Relaxed structures: BiFeO3

In BiFeO3, every Fe atom was replaced by Al or Ga. Each began in the structure of BiFeO3, and the atoms and the lattice relaxed within its symmetry.

BiAlO3 (R3c), held on the lattice of BiFeO3, relaxed in PBEsol (VASP):
{"group": "R3c", "cell": {"a": 5.46, "c": 13.379}, "sites": [["Al", "6a", 0, 0, 0.282], ["Bi", "6a", 0, 0, 0.0072], ["O", "18b", 0.0118, 0.4604, 0.0446]]}
